Relaxed structures: WNbS2Se2

One point defect at a time was put into WNbS2Se2: Se-on-S antisite (next to 3 Nb); Se vacancy (next to 3 Nb); Li interstitial. The perfect cell has 24 atoms. Its lattice was held, and the atoms relaxed.

A neutral Se-on-S antisite (next to 3 Nb) in WNbS2Se2 (P3m1), 24-atom cell, relaxed in PBE+D3(BJ) (GPAW):
{"group": "P3m1", "cell": {"a": 6.571, "c": 12.334}, "sites": [["Nb", "1a", 0, 0, 0.7414], ["Nb", "3d", 0.0059, 0.5029, 0.7417], ["S", "1a", 0, 0, 0.3818], ["S", "3d", 0.0002, 0.5001, 0.3814], ["S", "3d", 0.1663, 0.3326, 0.6161], ["Se", "1a", 0, 0, 0.1218], ["Se", "1c", "2/3", "1/3", 0.6039], ["Se", "1c", "2/3", "1/3", 0.8802], ["Se", "3d", 0.1663, 0.3327, 0.884], ["Se", "3d", 0.5001, 0.0001, 0.1217], ["W", "1c", "2/3", "1/3", 0.259], ["W", "3d", 0.1666, 0.3332, 0.2591]]}

A neutral Se vacancy (next to 3 Nb) in WNbS2Se2 (P3m1), 24-atom cell, relaxed in PBE+D3(BJ) (GPAW):
{"group": "P3m1", "cell": {"a": 6.571, "c": 12.334}, "sites": [["Nb", "1a", 0, 0, 0.738], ["Nb", "3d", 0.0253, 0.5126, 0.7365], ["S", "1a", 0, 0, 0.3826], ["S", "1c", "2/3", "1/3", 0.6384], ["S", "3d", 0.167, 0.3341, 0.6085], ["S", "3d", 0.5001, 0.0002, 0.3828], ["Se", "1a", 0, 0, 0.1228], ["Se", "3d", 0.1659, 0.3317, 0.8819], ["Se", "3d", 0.5003, 0.0006, 0.1227], ["W", "1c", "2/3", "1/3", 0.2603], ["W", "3d", 0.1667, 0.3333, 0.26]]}

A neutral Li interstitial in WNbS2Se2 (P3m1), 24-atom cell, relaxed in PBE+D3(BJ) (GPAW):
{"group": "P3m1", "cell": {"a": 6.571, "c": 12.334}, "sites": [["Li", "1b", "1/3", "2/3", 0.5061], ["Nb", "1a", 0, 0, 0.741], ["Nb", "3d", 0.5018, 0.0035, 0.739], ["S", "1a", 0, 0, 0.374], ["S", "1c", "2/3", "1/3", 0.6119], ["S", "3d", 0.1639, 0.3277, 0.614], ["S", "3d", 0.5007, 0.0014, 0.3727], ["Se", "1a", 0, 0, 0.1124], ["Se", "1c", "2/3", "1/3", 0.8806], ["Se", "3d", 0.1673, 0.3347, 0.8798], ["Se", "3d", 0.5001, 0.0001, 0.113], ["W", "1c", "2/3", "1/3", 0.2505], ["W", "3d", 0.166, 0.3319, 0.2502]]}
